Relaxed structures: In3P2Sb

Films of In3P2Sb were cut with (010) or (100) faces. Each has the bulk's composition, and bare surfaces. Indices refer to the conventional cell of the ordered crystal (Imm2). On the cubic axes of the simpler crystal in which P and Sb aren't told apart, (010) is of the type {110} and (100) is of the type {110}. The in-plane lattice was held at the bulk's, and all atoms relaxed.

The (010) surface of In3P2Sb (Imm2), 13.1 Å film, relaxed in PBE (VASP):
12
Lattice="4.3663 0 0 0 6.1782 0 0 0 24.2379" pbc="T T F"
P 2.183 4.531 6.415
In 0 5.767 6.973
In 2.183 3.415 8.751
Sb 0 1.654 8.895
P 2.183 4.726 11.019
In 0 6.164 11.23
In 2.183 3.075 13.008
P 0 1.637 13.219
Sb 2.183 4.743 15.343
In 0 0.325 15.486
In 2.183 2.678 17.265
P 0 1.442 17.823

The (100) surface of In3P2Sb (Imm2), 8.7 Å film, relaxed in PBE (VASP):
24
Lattice="13.1102 0 0 0 6.1782 0 0 0 19.5483" pbc="T T F"
Sb 0 4.624 5.992
P 4.354 4.661 6.361
P 8.756 4.661 6.361
In 2.31 3.296 7.028
In 10.801 3.296 7.028
In 6.555 3.54 6.99
In 0 0.019 8.415
In 4.238 5.94 8.602
In 8.872 5.94 8.602
P 2.205 1.389 8.735
P 10.905 1.389 8.735
Sb 6.555 1.404 8.804
Sb 0 4.493 10.745
P 4.35 4.478 10.813
P 8.76 4.478 10.813
In 2.317 2.851 10.946
In 10.793 2.851 10.946
In 6.555 3.108 11.134
In 4.246 0.207 12.521
In 8.865 0.207 12.521
In 0 0.451 12.559
P 2.201 1.572 13.187
P 10.909 1.572 13.187
Sb 6.555 1.535 13.557
